Relaxed structures from a DFT study of Nb on B's site in BN (P63/mmc)

They can include metastable forms and reference structures, such as a clean host or a free molecule. Learned potentials proposed many of the starting structures, and made any amorphous part.

A periodic cell (B47N48Nb, charge +2), relaxed in r2SCAN+rVV10:
96
Lattice="3.7508 -6.4965 6.5286 -7.5016 0 6.5286 -5.001 -8.662 0" pbc="T T T"
N -3.748 -3.585 1.511
B -2.497 -2.89 1.522
N -2.521 -1.46 1.506
B -3.712 -9.456 1.586
B -2.421 -7.218 1.589
N -2.5 -5.777 1.593
B -3.715 -4.997 1.561
B -1.236 -5.05 1.593
N -1.25 -3.611 1.573
B 0.004 -2.904 1.591
N 0.001 -1.447 1.59
B -1.282 -0.783 1.557
N -6.378 -8.006 1.687
N -3.626 -8.015 1.718
N -5.009 -5.634 1.691
Nb -5.008 -7.217 2.687
B -3.749 -12.274 4.888
N -2.499 -11.551 4.89
N -5.001 -11.548 4.911
B -7.513 -10.111 4.923
B -2.488 -10.115 4.915
N -8.752 -9.383 4.896
N -1.248 -9.385 4.887
B -8.766 -7.944 4.917
B -1.235 -7.946 4.908
N -5 -7.218 4.948
N 0.002 -7.218 4.871
B 0.003 -5.775 4.881
N -1.251 -5.052 4.904
N 1.25 -5.052 4.875
B -6.255 -3.594 4.914
B -3.752 -3.596 4.923
B -1.251 -3.609 4.906
N -5.001 -2.886 4.894
N -2.501 -2.887 4.902
B -5.006 -1.441 4.877
B -5 -10.118 4.966
N -6.252 -9.385 4.976
N -3.748 -9.386 4.974
B -3.712 -7.962 5.047
N -7.504 -7.218 4.975
N -2.497 -7.218 4.972
B -7.513 -5.768 4.963
B -2.489 -5.769 4.964
B -5.001 -5.732 5.05
N -6.252 -5.05 4.974
N -3.75 -5.051 4.976
B -6.288 -7.961 5.05
B -3.835 -13.708 8.091
N -6.259 -12.271 8.137
N -3.76 -12.267 8.117
B -7.505 -11.552 8.149
B -5.023 -11.539 8.127
B -2.55 -11.482 8.095
N -9.977 -10.139 8.088
N -7.495 -10.111 8.14
N -5.006 -10.102 8.135
N -2.522 -10.068 8.064
B -8.732 -9.397 8.108
B -6.252 -9.383 8.148
B -3.773 -9.359 8.115
B -1.258 -9.366 8.063
N -8.712 -7.948 8.091
N -6.241 -7.94 8.141
N -3.759 -7.927 8.132
N -1.262 -7.935 8.087
B -7.475 -7.216 8.132
B -2.51 -7.212 8.129
B -0.021 -7.221 8.059
N -7.5 -5.775 8.147
N -2.517 -5.776 8.143
N -0.044 -5.777 8.06
B -1.284 -5.048 8.113
N -6.251 -3.613 8.146
B -4.989 -2.915 8.131
B -5.002 -7.209 8.166
N -5.008 -5.772 8.166
B -6.252 -5.053 8.165
B -3.758 -5.057 8.168
N -3.747 -3.621 8.156
B -7.506 -14.436 11.392
N -8.752 -13.715 11.387
N -6.253 -13.715 11.417
B -8.749 -12.275 11.395
B -6.254 -12.272 11.41
N -7.5 -11.55 11.399
N -5 -11.55 11.431
B -7.496 -10.108 11.392
B -5.002 -10.103 11.404
N -6.249 -9.384 11.384
N -3.751 -9.382 11.406
B -6.248 -7.941 11.384
B -3.753 -7.937 11.388
N -5.001 -7.217 11.386
N -2.501 -7.218 11.395
B -5 -5.774 11.387

A periodic cell (B47N48Nb, atomic moments summing to 1.5 μB), relaxed in r2SCAN+rVV10:
96
Lattice="3.7508 -6.4965 6.5286 -7.5016 0 6.5286 -5.001 -8.662 0" pbc="T T T"
N -1.252 -3.61 1.542
B -2.505 -2.887 1.472
B -3.717 -9.414 1.588
B -2.459 -7.235 1.593
N -2.501 -5.776 1.599
B -1.253 -5.053 1.581
B -3.752 -5.019 1.565
B -0.002 -2.887 1.578
N -0.001 -1.445 1.595
B -1.282 -0.741 1.561
N -6.371 -8.002 1.703
N -3.632 -8.011 1.716
N -5.008 -5.643 1.707
Nb -5.005 -7.222 2.882
B -3.748 -12.275 4.894
N -5 -11.552 4.923
N -2.5 -11.551 4.881
B -7.505 -10.109 4.916
B -2.497 -10.112 4.912
N -8.75 -9.383 4.876
N -1.252 -9.383 4.866
B -8.759 -7.94 4.911
B -1.244 -7.941 4.897
N 0.001 -7.217 4.854
B 0.004 -5.775 4.88
N -1.247 -5.052 4.911
N 1.252 -5.053 4.87
B -6.255 -3.603 4.907
B -3.75 -3.605 4.916
B -1.249 -3.609 4.909
N -5 -2.888 4.877
N -2.499 -2.888 4.894
B -5.002 -1.443 4.857
B -5.001 -10.117 4.99
N -6.252 -9.392 5.006
N -3.75 -9.392 5.001
N -7.509 -7.213 5
N -2.493 -7.214 4.994
B -7.513 -5.768 4.982
B -2.49 -5.769 4.98
N -6.259 -5.047 5.003
N -3.743 -5.048 5.003
B -6.272 -7.951 5.076
B -3.73 -7.952 5.074
B -5.002 -5.751 5.074
N -5.001 -7.218 5.191
N -9.977 -10.139 8.049
N -2.522 -10.07 8.044
N 0.002 -10.084 7.985
B -1.257 -9.373 8.025
N 1.23 -7.956 7.98
N -1.262 -7.934 8.049
B -0.014 -7.219 8.017
N -0.043 -5.775 8.028
B -3.796 -13.727 8.114
N -6.257 -12.272 8.132
B -7.501 -11.553 8.136
B -5.005 -11.548 8.142
B -2.514 -11.507 8.122
N -7.494 -10.112 8.129
N -5.004 -10.103 8.146
B -8.739 -9.393 8.081
B -3.763 -9.365 8.114
N -8.712 -7.948 8.061
N -3.759 -7.928 8.148
B -7.483 -7.22 8.122
B -2.507 -7.215 8.115
N -7.501 -5.775 8.139
N -2.517 -5.776 8.131
B -1.274 -5.052 8.095
N -6.252 -3.611 8.135
N -3.747 -3.62 8.139
B -4.992 -2.905 8.108
N -3.759 -12.268 8.155
B -6.25 -9.385 8.151
N -6.241 -7.941 8.159
B -5.002 -7.211 8.176
N -5.009 -5.771 8.179
B -6.258 -5.05 8.159
B -3.758 -5.057 8.16
B -7.504 -14.436 11.387
N -8.751 -13.715 11.38
N -6.252 -13.714 11.401
B -8.751 -12.275 11.395
B -6.255 -12.271 11.404
N -7.502 -11.549 11.381
N -5.004 -11.547 11.43
B -7.502 -10.106 11.376
B -5.003 -10.103 11.392
N -6.252 -9.383 11.361
N -3.752 -9.383 11.388
B -6.25 -7.939 11.368
B -3.751 -7.938 11.373
N -5 -7.218 11.369
N -2.499 -7.218 11.372
B -4.998 -5.774 11.389

A periodic cell (B47N48Nb, charge -2), relaxed in r2SCAN+rVV10:
96
Lattice="3.7508 -6.4965 6.5286 -7.5016 0 6.5286 -5.001 -8.662 0" pbc="T T T"
N -3.63 -8.011 1.497
B -3.714 -9.401 1.627
B -2.471 -7.241 1.632
N -2.496 -5.774 1.637
B -3.757 -5.019 1.646
N 0.002 -1.45 1.632
B -1.28 -0.734 1.644
B -1.255 -5.057 1.681
N -1.248 -3.611 1.721
B 0.002 -2.884 1.676
N -3.747 -3.584 1.82
B -2.501 -2.887 1.796
N -2.52 -1.461 1.807
B -3.765 -12.263 4.811
N -2.524 -11.537 4.797
N 1.228 -5.04 4.796
N -5.017 -11.539 4.868
B -7.511 -10.099 4.932
B -5.008 -10.099 4.89
B -2.507 -10.113 4.863
N -8.756 -9.381 4.923
N -6.257 -9.379 4.92
N -3.757 -9.378 4.891
N -1.251 -9.386 4.902
B -8.756 -7.928 4.873
B -6.25 -7.936 4.901
B -3.75 -7.939 4.899
B -1.243 -7.945 4.914
N -7.494 -7.216 4.893
N -4.998 -7.218 4.912
N -2.498 -7.219 4.917
N 0.002 -7.218 4.904
B -7.495 -5.775 4.885
B -4.997 -5.778 4.913
B -2.499 -5.777 4.92
B 0.004 -5.766 4.871
N -6.244 -5.057 4.914
N -3.749 -5.055 4.932
N -1.257 -5.05 4.908
B -6.248 -3.615 4.908
B -3.753 -3.611 4.94
B -1.258 -3.606 4.908
N -4.999 -2.895 4.932
N -2.506 -2.884 4.946
B -5.013 -1.446 4.894
Nb -1.246 -13.719 6.729
N -2.626 -14.51 7.992
N -1.251 -12.118 7.975
B -3.781 -13.736 8.142
N -3.755 -12.269 8.127
B -2.498 -11.51 8.143
N -6.252 -12.273 8.184
B -7.496 -11.556 8.19
B -4.995 -11.554 8.175
N -7.488 -10.113 8.196
N -5 -10.104 8.194
B -8.736 -9.393 8.236
B -6.245 -9.386 8.194
B -3.759 -9.367 8.237
N -6.24 -7.943 8.189
N -3.757 -7.928 8.206
B -7.484 -7.22 8.219
B -5.001 -7.211 8.186
B -2.506 -7.213 8.229
N -7.498 -5.777 8.198
N -5.006 -5.774 8.157
N -2.513 -5.776 8.181
B -6.254 -5.052 8.188
B -3.755 -5.057 8.181
B -1.269 -5.055 8.225
N -6.248 -3.614 8.19
N -3.742 -3.619 8.168
B -4.988 -2.904 8.213
N -9.972 -10.138 8.251
N -2.519 -10.069 8.294
B -1.255 -9.372 8.31
N -8.711 -7.949 8.259
N -1.262 -7.933 8.28
B -0.011 -7.219 8.298
N -0.039 -5.778 8.273
N -8.752 -13.716 11.014
N -6.229 -13.701 11.334
B -6.238 -12.266 11.342
N -7.479 -11.539 11.329
N -4.999 -7.244 11.33
N -2.501 -7.247 11.342
B -7.518 -14.428 11.41
B -8.752 -12.292 11.385
N -4.986 -11.547 11.388
B -7.495 -10.117 11.399
B -4.998 -10.108 11.407
N -6.247 -9.387 11.42
N -3.746 -9.399 11.407
B -3.749 -7.956 11.355
B -6.239 -7.943 11.4
B -4.984 -5.766 11.38

A periodic cell (B47N48Nb, charge -1, atomic moments summing to 0.7 μB), relaxed in r2SCAN+rVV10:
96
Lattice="3.7508 -6.4965 6.5286 -7.5016 0 6.5286 -5.001 -8.662 0" pbc="T T T"
N -3.639 -8.02 1.554
N 0.001 -1.453 1.645
B -3.716 -9.417 1.662
B -2.471 -7.243 1.668
N -2.503 -5.778 1.662
B -1.256 -5.058 1.696
B -3.759 -5.019 1.659
N -1.251 -3.613 1.726
B 0 -2.889 1.683
B -1.276 -0.728 1.653
N -3.747 -3.585 1.811
B -2.501 -2.884 1.793
N -2.514 -1.456 1.804
B -3.765 -12.272 4.834
N -2.512 -11.546 4.798
N -5.012 -11.544 4.881
B -7.507 -10.104 4.925
B -5.007 -10.103 4.899
B -2.505 -10.109 4.872
N -8.757 -9.382 4.902
N -6.256 -9.382 4.922
N -3.755 -9.383 4.905
N -1.252 -9.387 4.903
B -8.748 -7.937 4.852
B -6.25 -7.939 4.906
B -3.753 -7.941 4.911
B -1.248 -7.941 4.927
N -7.5 -7.218 4.896
N -5.002 -7.219 4.922
N -2.502 -7.22 4.929
N -0.001 -7.219 4.93
B -7.497 -5.776 4.887
B -5.001 -5.779 4.919
B -2.502 -5.776 4.929
B 0.003 -5.769 4.904
N -6.249 -5.056 4.917
N -3.753 -5.054 4.936
N -1.257 -5.051 4.921
N 1.233 -5.044 4.852
B -6.252 -3.614 4.907
B -3.755 -3.611 4.939
B -1.257 -3.609 4.917
N -5.004 -2.889 4.93
N -2.507 -2.885 4.944
B -5.007 -1.446 4.877
Nb -1.19 -13.714 6.796
N -2.61 -14.498 7.996
N -1.262 -12.118 7.977
B -3.776 -13.732 8.137
N -3.756 -12.266 8.12
B -2.511 -11.502 8.146
N -6.252 -12.272 8.165
B -7.497 -11.555 8.166
B -4.998 -11.549 8.163
N -7.49 -10.113 8.188
N -5.001 -10.102 8.191
B -8.738 -9.395 8.235
B -6.246 -9.385 8.192
B -3.761 -9.362 8.232
N -6.241 -7.942 8.197
N -3.757 -7.925 8.203
B -7.484 -7.221 8.228
B -5.001 -7.21 8.186
B -2.504 -7.215 8.212
N -7.501 -5.778 8.213
N -5.007 -5.773 8.156
N -2.511 -5.777 8.169
B -6.255 -5.055 8.193
B -3.755 -5.059 8.158
B -1.265 -5.054 8.199
N -6.249 -3.616 8.195
N -3.742 -3.622 8.152
B -4.989 -2.91 8.201
N -9.973 -10.144 8.254
N -2.521 -10.066 8.288
B -1.255 -9.371 8.3
N -8.714 -7.95 8.264
N -1.258 -7.932 8.271
B -0.006 -7.217 8.286
N -0.034 -5.774 8.261
N -8.751 -13.714 11.046
B -7.491 -14.437 11.227
B -8.745 -12.265 11.25
N -6.237 -13.706 11.28
B -6.239 -12.262 11.307
N -7.485 -11.541 11.29
N -2.503 -7.229 11.308
N -4.993 -11.548 11.388
B -7.498 -10.105 11.392
B -5 -10.107 11.411
N -6.25 -9.388 11.425
N -3.749 -9.393 11.41
B -3.76 -7.952 11.353
B -6.245 -7.941 11.424
N -5.001 -7.241 11.365
B -4.982 -5.769 11.473

A periodic cell (B47N48Nb, charge -1, atomic moments summing to 2.1 μB), relaxed in r2SCAN+rVV10:
96
Lattice="3.7508 -6.4965 6.5286 -7.5016 0 6.5286 -5.001 -8.662 0" pbc="T T T"
Nb -4.648 -7.415 0.349
B -3.767 -5.024 1.645
B -1.281 -0.722 1.633
B -1.263 -5.055 1.714
N -1.257 -3.607 1.712
B -0.006 -2.877 1.705
N -0.001 -1.438 1.739
N -2.508 -5.779 1.751
N -3.755 -3.585 1.791
B -2.51 -2.881 1.783
N -2.523 -1.451 1.777
B -3.728 -9.383 1.916
B -2.491 -7.24 1.923
N -3.683 -7.982 2.104
B -3.761 -12.266 4.824
N -2.514 -11.542 4.803
N 1.237 -5.047 4.793
N -5.009 -11.545 4.886
B -7.506 -10.102 4.926
B -5.005 -10.102 4.918
B -2.507 -10.105 4.891
N -8.759 -9.379 4.91
N -6.256 -9.381 4.931
N -3.755 -9.384 4.941
N -1.252 -9.383 4.912
B -8.752 -7.935 4.873
B -6.25 -7.938 4.925
B -3.754 -7.938 4.927
B -1.251 -7.94 4.937
N -7.503 -7.216 4.905
N -0.001 -7.217 4.906
B -7.5 -5.774 4.891
B -5.001 -5.779 4.941
B -0.003 -5.771 4.881
N -6.251 -5.053 4.923
N -1.254 -5.05 4.926
B -6.252 -3.612 4.91
B -3.753 -3.61 4.944
B -1.255 -3.607 4.917
N -5.004 -2.887 4.937
N -2.505 -2.884 4.941
B -5.006 -1.445 4.896
N -5.004 -7.217 4.96
N -2.5 -7.217 4.966
B -2.502 -5.776 4.951
N -3.752 -5.052 4.953
N -2.593 -14.515 7.835
N -1.228 -12.148 7.839
B -3.756 -13.734 7.994
N -3.749 -12.271 7.987
B -2.485 -11.533 8.004
N -6.253 -12.27 8.12
B -7.5 -11.55 8.15
B -4.99 -11.555 8.088
N -5.003 -10.106 8.139
N -5.011 -5.77 8.139
N -2.513 -5.771 8.146
B -3.759 -5.052 8.135
B -1.259 -5.052 8.148
N -3.75 -3.613 8.142
N -7.498 -10.108 8.185
N -2.515 -10.087 8.198
B -6.249 -9.386 8.165
B -3.757 -9.375 8.173
N -6.248 -7.941 8.171
N -3.76 -7.931 8.174
N -1.266 -7.931 8.24
B -7.495 -7.219 8.233
B -5.006 -7.212 8.155
B -2.51 -7.213 8.181
B -0.013 -7.213 8.24
N -7.506 -5.774 8.213
N -0.022 -5.772 8.175
B -6.262 -5.048 8.178
N -6.256 -3.607 8.2
B -4.998 -2.893 8.216
N -9.985 -10.128 8.331
B -8.745 -9.388 8.296
B -1.261 -9.375 8.254
N -8.725 -7.944 8.342
N -8.762 -13.709 11.093
B -7.501 -14.438 11.22
N -6.249 -13.704 11.322
B -8.762 -12.262 11.283
B -6.248 -12.259 11.32
N -7.498 -11.54 11.291
B -3.76 -7.949 11.338
N -5.008 -7.226 11.296
N -2.509 -7.226 11.343
B -5.014 -5.772 11.28
N -4.998 -11.546 11.385
B -7.504 -10.104 11.385
B -5.003 -10.105 11.397
N -6.252 -9.384 11.404
N -3.752 -9.387 11.404
B -6.254 -7.94 11.385

A periodic cell (B47N48Nb, charge +1, atomic moments summing to 0.8 μB), relaxed in r2SCAN+rVV10:
96
Lattice="3.7508 -6.4965 6.5286 -7.5016 0 6.5286 -5.001 -8.662 0" pbc="T T T"
B -3.731 -5.003 1.544
N -1.251 -3.613 1.547
B -2.499 -2.888 1.482
N -2.523 -1.461 1.472
B -3.714 -9.44 1.604
B -2.454 -7.228 1.578
N -2.503 -5.775 1.576
B -1.247 -5.055 1.576
B 0 -2.899 1.589
N 0 -1.451 1.615
B -1.282 -0.768 1.573
N -6.37 -8.013 1.692
N -3.637 -8.02 1.706
N -5.008 -5.62 1.699
Nb -5.003 -7.198 2.793
B -3.747 -12.275 4.89
N -5 -11.552 4.923
N -2.499 -11.551 4.882
B -7.508 -10.111 4.925
B -2.494 -10.113 4.909
N -8.75 -9.383 4.885
N -1.251 -9.383 4.866
B -8.761 -7.942 4.907
B -1.241 -7.943 4.891
N 0 -7.219 4.853
B 0.004 -5.776 4.874
N -1.25 -5.053 4.909
N 1.25 -5.053 4.867
B -6.254 -3.598 4.927
B -3.751 -3.6 4.938
B -1.25 -3.61 4.913
N -5.001 -2.888 4.901
N -2.501 -2.889 4.907
B -5.003 -1.441 4.869
B -5.001 -10.119 4.987
N -6.252 -9.388 5.004
N -3.751 -9.389 4.994
N -7.503 -7.215 4.988
N -2.5 -7.216 4.979
B -7.515 -5.768 4.983
B -2.489 -5.77 4.982
N -6.253 -5.051 5.023
N -3.75 -5.052 5.024
B -6.281 -7.958 5.094
B -3.722 -7.958 5.085
N -5.002 -7.215 5.103
B -5.002 -5.735 5.144
N -2.523 -10.062 8.042
N 0.003 -10.078 7.988
B -1.257 -9.366 8.028
B -0.015 -7.218 8.031
N -0.037 -5.775 8.042
B -3.803 -13.715 8.095
N -6.256 -12.27 8.132
N -3.756 -12.264 8.126
B -7.503 -11.554 8.143
B -5.011 -11.544 8.13
B -2.533 -11.488 8.097
N -9.976 -10.144 8.076
N -7.495 -10.113 8.135
N -5.006 -10.102 8.136
B -8.738 -9.397 8.1
B -6.253 -9.385 8.149
B -3.77 -9.361 8.108
N -8.72 -7.95 8.076
N -6.243 -7.941 8.148
N -3.76 -7.926 8.134
N -1.262 -7.932 8.052
B -7.485 -7.221 8.127
B -2.508 -7.212 8.115
N -7.503 -5.778 8.137
N -2.513 -5.775 8.131
B -1.273 -5.048 8.101
N -6.252 -3.615 8.141
N -3.746 -3.623 8.147
B -4.991 -2.913 8.123
B -5.003 -7.211 8.17
N -5.01 -5.772 8.164
B -6.258 -5.053 8.16
B -3.756 -5.058 8.162
B -7.504 -14.436 11.383
N -8.751 -13.716 11.377
N -6.251 -13.715 11.399
B -8.75 -12.275 11.388
B -6.255 -12.272 11.398
N -7.501 -11.549 11.38
N -5.002 -11.548 11.427
B -7.5 -10.107 11.373
B -5.003 -10.102 11.394
N -6.251 -9.384 11.363
N -3.75 -9.383 11.399
B -6.248 -7.94 11.367
B -3.75 -7.938 11.376
N -4.999 -7.218 11.368
N -2.499 -7.218 11.378
B -4.999 -5.775 11.382

A periodic cell (B99N100Nb, charge +2), relaxed in r2SCAN+rVV10:
200
Lattice="12.5026 0 0 6.2513 10.8276 0 0 0 13.0573" pbc="T T T"
N 8.714 0.717 1.546
N 16.228 9.357 1.546
N 3.781 0.718 1.556
N 6.247 0.721 1.587
B 2.573 1.449 1.594
B 5.019 1.45 1.576
B 7.476 1.449 1.572
B 9.922 1.448 1.585
N 2.502 2.89 1.607
N 5.002 2.891 1.603
N 7.495 2.89 1.601
N 9.995 2.89 1.604
B 3.766 3.62 1.594
B 6.248 3.615 1.61
B 8.73 3.62 1.593
B 11.207 3.673 1.588
B 13.791 3.673 1.589
N 3.751 5.056 1.599
N 6.248 5.054 1.624
N 8.745 5.055 1.6
N 11.236 5.086 1.552
N 13.762 5.085 1.55
B 5.002 5.773 1.608
B 7.493 5.772 1.609
B 9.983 5.791 1.572
B 12.499 5.797 1.556
B 15.015 5.791 1.571
N 4.998 7.215 1.599
N 7.498 7.214 1.601
N 10 7.22 1.583
N 12.499 7.225 1.585
N 14.998 7.219 1.582
B 6.248 7.92 1.593
B 8.754 7.919 1.574
B 11.249 7.941 1.583
B 13.749 7.941 1.581
B 16.244 7.919 1.569
N 6.248 9.38 1.605
N 8.769 9.357 1.558
N 11.254 9.381 1.589
N 13.743 9.381 1.584
B 7.532 10.038 1.593
B 17.465 10.038 1.585
B 10.017 10.096 1.562
B 12.499 10.105 1.584
B 14.981 10.095 1.553
N 1.368 0.653 1.74
N 11.127 0.652 1.729
N 12.5 3.028 1.734
Nb 12.494 1.445 2.718
B 6.252 0.719 4.909
N 5.003 1.444 4.918
N 7.502 1.444 4.917
B 5.005 2.888 4.925
B 7.498 2.888 4.925
N 3.751 3.609 4.94
N 6.252 3.609 4.906
N 8.753 3.609 4.939
B 3.753 5.056 4.924
B 6.252 5.053 4.909
B 8.751 5.057 4.924
N 5.001 5.775 4.905
N 7.502 5.775 4.905
N 10.003 5.776 4.917
N 12.503 5.776 4.928
N 15.004 5.776 4.916
B 5 7.216 4.923
B 7.505 7.216 4.924
B 10.005 7.22 4.909
B 12.504 7.223 4.902
B 15.001 7.22 4.907
N 6.252 7.941 4.939
N 8.753 7.94 4.918
N 11.253 7.941 4.892
N 13.753 7.941 4.891
N 16.253 7.94 4.915
B 11.257 9.382 4.904
B 13.75 9.382 4.902
N 10.003 10.106 4.931
N 12.503 10.106 4.893
N 15.003 10.106 4.928
B 3.767 0.716 4.961
B 8.737 0.716 4.958
N 2.504 1.444 5.016
N 10 1.444 5.013
N 12.503 1.444 4.982
B 2.514 2.895 5.009
B 9.99 2.895 5.007
N 11.251 3.612 5.013
N 13.755 3.612 5.015
B 11.251 5.069 4.958
B 13.756 5.069 4.959
B 6.252 9.369 5.007
B 8.765 9.374 4.96
B 16.242 9.374 4.958
N 7.504 10.103 5.014
N 17.503 10.103 5.013
B 1.289 0.7 5.089
B 11.215 0.7 5.09
B 12.504 2.931 5.09
N 1.25 0.722 8.176
N 3.751 0.722 8.178
N 6.252 0.722 8.169
N 8.752 0.722 8.176
N 11.253 0.722 8.175
B 2.504 1.444 8.189
B 5.003 1.444 8.178
B 7.5 1.444 8.177
B 9.999 1.444 8.188
B 12.503 1.444 8.194
N 2.501 2.887 8.183
N 5.001 2.887 8.173
N 7.502 2.887 8.173
N 10.002 2.887 8.182
N 12.503 2.887 8.175
B 3.753 3.61 8.181
B 6.252 3.61 8.174
B 8.75 3.61 8.181
B 11.251 3.611 8.188
B 13.755 3.611 8.188
N 3.751 5.053 8.171
N 6.252 5.053 8.168
N 8.752 5.053 8.172
N 11.252 5.053 8.176
N 13.753 5.053 8.176
B 5.002 5.774 8.172
B 7.501 5.774 8.173
B 10.001 5.775 8.177
B 12.503 5.776 8.177
B 15.004 5.775 8.175
N 5.001 7.218 8.17
N 7.502 7.218 8.171
N 10.002 7.218 8.169
N 12.503 7.218 8.165
N 15.003 7.218 8.167
B 6.252 7.938 8.18
B 8.752 7.939 8.177
B 11.252 7.94 8.169
B 13.753 7.94 8.168
B 16.253 7.939 8.175
N 6.252 9.384 8.181
N 8.752 9.384 8.177
N 11.253 9.384 8.166
N 13.753 9.384 8.164
N 16.254 9.384 8.175
B 7.503 10.103 8.188
B 10.004 10.105 8.179
B 12.503 10.105 8.169
B 15.002 10.105 8.177
B 17.503 10.103 8.187
B 1.25 0.721 11.439
B 3.752 0.721 11.423
B 6.252 0.721 11.412
B 8.75 0.721 11.421
B 11.253 0.721 11.438
N 2.501 1.443 11.445
N 5.001 1.443 11.421
N 7.502 1.443 11.42
N 10.002 1.443 11.444
N 12.503 1.443 11.444
B 2.502 2.887 11.431
B 5.002 2.887 11.418
B 7.501 2.887 11.418
B 10.001 2.887 11.431
B 12.503 2.886 11.438
N 3.751 3.608 11.428
N 6.251 3.608 11.422
N 8.752 3.608 11.429
N 11.252 3.608 11.445
N 13.753 3.608 11.444
B 3.751 5.053 11.417
B 6.251 5.052 11.417
B 8.752 5.053 11.418
B 11.252 5.054 11.421
B 13.753 5.054 11.42
N 5.001 5.774 11.421
N 7.502 5.774 11.422
N 10.002 5.774 11.421
N 12.503 5.774 11.42
N 15.003 5.774 11.418
B 5.001 7.217 11.417
B 7.502 7.217 11.419
B 10.003 7.218 11.412
B 12.503 7.218 11.408
B 15.003 7.218 11.409
N 6.251 7.939 11.429
N 8.752 7.939 11.422
N 11.252 7.939 11.413
N 13.753 7.939 11.411
N 16.253 7.939 11.418
B 6.252 9.382 11.432
B 8.753 9.382 11.423
B 11.253 9.383 11.41
B 13.752 9.383 11.408
B 16.252 9.382 11.42
N 7.502 10.105 11.446
N 10.002 10.105 11.423
N 12.503 10.105 11.413
N 15.003 10.105 11.42
N 17.504 10.105 11.444
